Relaxed structures: Sn2Ge2SSe3

One point defect at a time was put into Sn2Ge2SSe3: Ge vacancy (site 2 of 4); Se vacancy (site 3 of 6); Se vacancy (site 4 of 6). The perfect cell has 32 atoms. Its lattice was held, and the atoms relaxed.

Sn2Ge2SSe3 (Pm), relaxed in r2SCAN+rVV10 (our DFT code):
{"group": "Pm", "cell": {"a": 9.073, "b": 3.916, "c": 11.173, "beta": 90.05}, "sites": [["Ge", "1a", 0.5549, 0, 0.8582], ["Ge", "1b", 0.3206, 0.5, 0.6278], ["Ge", "1b", 0.8133, 0.5, 0.6193], ["Ge", "1b", 0.9407, 0.5, 0.1322], ["S", "1a", 0.4902, 0, 0.648], ["S", "1b", 0.4964, 0.5, 0.3493], ["Se", "1a", 0.2444, 0, 0.1445], ["Se", "1a", 0.7563, 0, 0.1465], ["Se", "1a", 0.9958, 0, 0.6451], ["Se", "1b", 0.2634, 0.5, 0.85], ["Se", "1b", 0.7397, 0.5, 0.8395], ["Se", "1b", 0.9914, 0.5, 0.3544], ["Sn", "1a", 0.0572, 0, 0.8904], ["Sn", "1a", 0.1994, 0, 0.3887], ["Sn", "1a", 0.6841, 0, 0.3909], ["Sn", "1b", 0.4523, 0.5, 0.1153]]}

Sn2Ge2SSe3 (Pm), relaxed in LDA (CP2K):
{"group": "Pm", "cell": {"a": 8.633, "b": 3.91, "c": 10.942, "beta": 90.05}, "sites": [["Ge", "1a", 0.45, 0, 0.8605], ["Ge", "1b", 0.0531, 0.5, 0.1308], ["Ge", "1b", 0.1924, 0.5, 0.6193], ["Ge", "1b", 0.6792, 0.5, 0.6228], ["S", "1a", 0.502, 0, 0.6437], ["S", "1b", 0.5111, 0.5, 0.3543], ["Se", "1a", 0.2487, 0, 0.1414], ["Se", "1a", 0.7639, 0, 0.1424], ["Se", "1a", 0.9998, 0, 0.6413], ["Se", "1b", 0.0141, 0.5, 0.3579], ["Se", "1b", 0.2555, 0.5, 0.8451], ["Se", "1b", 0.7299, 0.5, 0.8508], ["Sn", "1a", 0.3118, 0, 0.392], ["Sn", "1a", 0.7963, 0, 0.3922], ["Sn", "1a", 0.9468, 0, 0.8906], ["Sn", "1b", 0.5456, 0.5, 0.115]]}

A neutral Ge vacancy (site 2 of 4) in Sn2Ge2SSe3 (Pm), 32-atom cell, relaxed in r2SCAN+rVV10 (our DFT code):
31
Lattice="0 -7.8311 0 9.0726 0 0.004 0.0045 3.9155 11.1729" pbc="T T T"
Sn 4.991 -5.882 1.235
Sn 4.991 -1.949 1.235
Ge 0.555 -5.869 1.484
Ge 0.555 -1.962 1.484
Se 6.859 -3.916 1.584
Se 6.866 0 1.587
Se 2.242 -3.916 1.656
Se 2.244 0 1.683
Se 0.068 -5.88 3.949
S 4.606 -5.87 3.879
Se 0.068 -1.951 3.949
S 4.606 -1.961 3.879
Sn 7.225 -3.916 4.313
Sn 7.233 0 4.313
Sn 2.9 -3.916 4.356
Sn 2.941 0 4.407
Se 0.132 -3.916 6.89
Ge 1.795 -1.908 6.998
Ge 1.795 1.908 6.998
Ge 6.034 -1.885 7.056
Ge 6.034 1.885 7.056
Se 0.078 0 7.176
S 4.5 -3.916 7.381
S 4.637 0 7.504
Sn 8.885 -3.916 9.481
Se 2.002 -2.078 9.52
Se 6.895 -2.047 9.521
Se 6.895 2.047 9.521
Se 2.002 2.078 9.52
Ge 3.774 -3.916 9.711
Sn 8.645 0 9.924

A neutral Ge vacancy (site 2 of 4) in Sn2Ge2SSe3 (Pm), 32-atom cell, relaxed in rVV10 (our DFT code):
31
Lattice="0 -8.0935 0 9.0249 0 0.0022 0.0022 4.0467 11.4905" pbc="T T T"
Sn 5.046 -6.086 1.319
Sn 5.046 -2.008 1.319
Se 7.07 0 1.465
Ge 0.678 -6.072 1.578
Se 2.43 -4.047 1.61
Se 6.96 -4.047 1.562
Ge 0.678 -2.021 1.578
Se 2.379 0 1.699
S 4.754 -6.067 4.034
S 4.754 -2.026 4.034
Se 0.248 -6.055 4.114
Se 0.248 -2.038 4.114
Sn 7.348 0 4.327
Sn 2.968 -4.047 4.427
Sn 7.278 -4.047 4.403
Sn 3.081 0 4.632
Se 9.025 -4.047 7.148
Ge 5.908 -1.973 7.235
Ge 5.908 1.973 7.235
Ge 1.691 -1.978 7.31
Se 8.944 0 7.341
Ge 1.691 1.978 7.31
S 4.43 0 7.448
S 4.311 -4.047 7.517
Sn 8.584 -4.047 9.82
Se 6.575 -2.07 9.794
Se 6.575 2.07 9.794
Se 1.864 -2.136 9.886
Se 1.864 2.136 9.886
Ge 3.665 -4.047 9.958
Sn 8.419 0 10.146

A neutral Ge vacancy (site 2 of 4) in Sn2Ge2SSe3 (Pm), 32-atom cell, relaxed in LDA (CP2K):
31
Lattice="0 -7.8206 0 8.6331 0 -0.0038 -0.0053 3.9103 10.9422" pbc="T T T"
Sn 4.731 -5.89 1.228
Sn 4.731 -1.931 1.228
Ge 0.531 -5.865 1.442
Ge 0.531 -1.955 1.442
Se 2.245 -3.91 1.515
Se 6.588 -3.91 1.498
Se 2.194 0 1.549
Se 6.661 0 1.458
Se 0.168 -5.859 3.928
S 4.489 -5.85 3.889
Se 0.168 -1.961 3.928
S 4.489 -1.971 3.889
Sn 6.923 0 4.221
Sn 2.727 -3.91 4.28
Sn 6.881 -3.91 4.265
Sn 2.884 0 4.533
Ge 5.721 -1.921 6.801
Ge 5.721 1.921 6.801
Se 0.052 -3.91 6.852
Ge 1.717 -1.947 6.91
Ge 1.717 1.947 6.91
Se 0.026 0 6.968
S 4.256 0 7.03
S 4.188 -3.91 7.101
Se 6.318 -1.99 9.286
Se 6.318 1.99 9.286
Se 1.966 -1.997 9.373
Se 1.966 1.997 9.373
Ge 3.611 -3.91 9.522
Sn 8.322 -3.91 9.494
Sn 8.105 0 9.655

A neutral Se vacancy (site 3 of 6) in Sn2Ge2SSe3 (Pm), 32-atom cell, relaxed in r2SCAN+rVV10 (our DFT code):
31
Lattice="0 -7.8311 0 9.0726 0 0.004 0.0045 3.9155 11.1729" pbc="T T T"
Sn 4.958 -5.841 1.323
Sn 4.958 -1.99 1.323
Ge 0.534 -5.856 1.497
Ge 0.534 -1.975 1.497
Se 6.876 -3.916 1.628
Se 2.22 0 1.629
Se 6.818 0 1.63
Se 2.199 -3.916 1.78
S 4.552 -5.866 3.946
S 4.552 -1.965 3.946
Se 0.054 -5.889 3.997
Se 0.054 -1.942 3.997
Sn 7.233 -3.916 4.34
Sn 2.828 0 4.347
Sn 7.225 0 4.341
Sn 2.864 -3.916 4.53
Ge 6.209 -1.947 7
Ge 1.453 -1.802 7.019
Ge 1.453 1.802 7.019
Ge 6.209 1.947 7
S 4.681 -3.916 7.197
S 4.648 0 7.238
Se 0.007 -3.916 7.264
Se 2.405 -1.978 9.35
Se 2.405 1.978 9.35
Ge 4.116 -3.916 9.513
Se 6.789 -1.877 9.455
Sn 8.86 0 9.457
Se 6.789 1.877 9.455
Ge 4.08 0 9.573
Sn 8.537 -3.916 10

A neutral Se vacancy (site 3 of 6) in Sn2Ge2SSe3 (Pm), 32-atom cell, relaxed in rVV10 (our DFT code):
31
Lattice="0 -8.0935 0 9.0249 0 0.0022 0.0022 4.0467 11.4905" pbc="T T T"
Sn 4.962 -6.045 1.388
Sn 4.962 -2.049 1.388
Ge 0.532 -6.055 1.573
Se 6.934 -4.047 1.634
Ge 0.532 -2.039 1.573
Se 2.275 0 1.645
Se 2.252 -4.047 1.744
Se 6.871 0 1.667
S 4.609 -6.066 4.063
S 4.609 -2.027 4.063
Se 0.127 -6.084 4.15
Se 0.127 -2.009 4.15
Sn 7.2 -4.047 4.422
Sn 2.84 0 4.433
Sn 7.202 0 4.453
Sn 2.855 -4.047 4.563
Ge 6.122 -2.022 7.21
Ge 6.122 2.022 7.21
Ge 1.43 -1.843 7.272
Ge 1.43 1.843 7.272
S 4.554 -4.047 7.376
Se 8.982 -4.047 7.436
S 4.534 0 7.435
Se 2.311 -2.042 9.679
Se 6.675 -1.953 9.736
Sn 8.774 0 9.718
Se 2.311 2.042 9.679
Se 6.675 1.953 9.736
Ge 4.077 -4.047 9.76
Ge 4.046 0 9.837
Sn 8.49 -4.047 10.233

A neutral Se vacancy (site 3 of 6) in Sn2Ge2SSe3 (Pm), 32-atom cell, relaxed in LDA (CP2K):
31
Lattice="0 -7.8206 0 8.6331 0 -0.0038 -0.0053 3.9103 10.9422" pbc="T T T"
Sn 4.714 -5.841 1.287
Sn 4.714 -1.98 1.287
Ge 0.458 -5.847 1.449
Ge 0.458 -1.974 1.449
Se 6.642 -3.91 1.535
Se 2.166 0 1.541
Se 6.572 0 1.582
Se 2.137 -3.91 1.669
S 4.402 -5.863 3.915
S 4.402 -1.958 3.915
Se 0.104 -5.883 3.964
Se 0.104 -1.938 3.964
Sn 6.843 -3.91 4.253
Sn 2.651 0 4.267
Sn 6.836 0 4.305
Sn 2.669 -3.91 4.438
Ge 5.849 -1.959 6.776
Ge 5.849 1.959 6.776
Ge 1.466 -1.813 6.867
Ge 1.466 1.813 6.867
S 4.34 -3.91 7.006
S 4.305 0 7.046
Se 8.604 -3.91 7.059
Se 6.375 -1.881 9.247
Sn 8.431 0 9.234
Se 6.375 1.881 9.247
Se 2.235 -1.984 9.251
Se 2.235 1.984 9.251
Ge 3.962 -3.91 9.355
Ge 3.919 0 9.413
Sn 8.148 -3.91 9.77

A neutral Se vacancy (site 4 of 6) in Sn2Ge2SSe3 (Pm), 32-atom cell, relaxed in r2SCAN+rVV10 (our DFT code):
31
Lattice="0 -7.8311 0 9.0726 0 0.004 0.0045 3.9155 11.1729" pbc="T T T"
Sn 4.964 -5.873 1.246
Sn 4.935 -1.958 1.293
Ge 0.534 -5.873 1.39
Ge 0.511 -1.958 1.523
Se 2.206 -3.904 1.621
Se 6.841 -3.9 1.581
Se 2.206 -0.012 1.621
Se 6.841 -0.015 1.581
Se 0.075 -5.873 3.889
S 4.573 -5.873 3.854
S 4.562 -1.958 3.903
Se 0.081 -1.958 4.009
Sn 2.868 -3.928 4.344
Sn 7.255 -3.937 4.349
Sn 2.868 0.012 4.344
Sn 7.255 0.022 4.349
Ge 1.7 1.958 6.902
Ge 1.707 -1.958 6.965
Ge 6.21 -1.958 7.038
Se 0.043 -3.916 7.217
Se 0.043 0.001 7.217
S 4.771 -3.994 7.299
S 4.771 0.079 7.299
Ge 6.423 1.958 7.292
Se 2.388 -1.958 9.411
Se 2.372 1.958 9.353
Se 6.724 -1.958 9.5
Ge 4.07 -3.931 9.597
Ge 4.07 0.015 9.597
Sn 8.289 -4.217 9.86
Sn 8.289 0.302 9.86

A neutral Se vacancy (site 4 of 6) in Sn2Ge2SSe3 (Pm), 32-atom cell, relaxed in rVV10 (our DFT code):
31
Lattice="0 -8.0935 0 9.0249 0 0.0022 0.0022 4.0467 11.4905" pbc="T T T"
Sn 4.954 -6.07 1.316
Sn 4.939 -2.023 1.331
Ge 0.529 -6.07 1.463
Se 2.257 -4.035 1.641
Se 6.887 -4.034 1.588
Ge 0.513 -2.023 1.582
Se 2.257 -0.012 1.641
Se 6.887 -0.013 1.588
Se 0.133 -6.07 4.032
S 4.631 -6.07 3.982
S 4.609 -2.023 4.004
Se 0.143 -2.023 4.131
Sn 2.878 -4.056 4.431
Sn 7.216 -4.067 4.436
Sn 2.878 0.009 4.431
Sn 7.216 0.02 4.436
Ge 1.694 2.023 7.127
Ge 1.684 -2.023 7.207
Ge 6.148 -2.023 7.272
Se 9.001 -4.049 7.382
Se 9.001 0.003 7.382
S 4.671 -4.127 7.513
S 4.671 0.08 7.513
Ge 6.343 2.023 7.53
Se 2.258 -2.023 9.736
Se 2.268 2.023 9.662
Se 6.645 -2.023 9.792
Ge 4.003 -4.05 9.874
Ge 4.003 0.003 9.874
Sn 8.256 -4.351 10.101
Sn 8.256 0.304 10.101

A neutral Se vacancy (site 4 of 6) in Sn2Ge2SSe3 (Pm), 32-atom cell, relaxed in LDA (CP2K):
31
Lattice="0 -7.8206 0 8.6331 0 -0.0038 -0.0053 3.9103 10.9422" pbc="T T T"
Sn 4.705 -5.865 1.207
Sn 4.679 -1.955 1.238
Ge 0.448 -5.865 1.329
Se 2.138 -3.892 1.528
Se 6.583 -3.894 1.515
Ge 0.428 -1.955 1.484
Se 2.138 -0.018 1.528
Se 6.583 -0.016 1.515
Se 0.12 -5.865 3.84
S 4.418 -5.865 3.811
S 4.406 -1.955 3.863
Se 0.124 -1.955 3.968
Sn 2.696 -3.918 4.265
Sn 6.861 -3.94 4.305
Sn 2.696 0.008 4.265
Sn 6.861 0.03 4.305
Ge 1.656 1.955 6.733
Ge 1.648 -1.955 6.798
Ge 5.906 -1.955 6.846
Se 8.618 -3.911 7.012
Se 8.618 0.001 7.012
S 4.472 -3.993 7.111
S 4.472 0.083 7.111
Ge 6.115 1.955 7.112
Se 2.195 1.955 9.202
Se 2.179 -1.955 9.27
Se 6.345 -1.955 9.312
Ge 3.876 -3.903 9.432
Ge 3.876 -0.008 9.432
Sn 7.937 -4.207 9.674
Sn 7.937 0.297 9.674
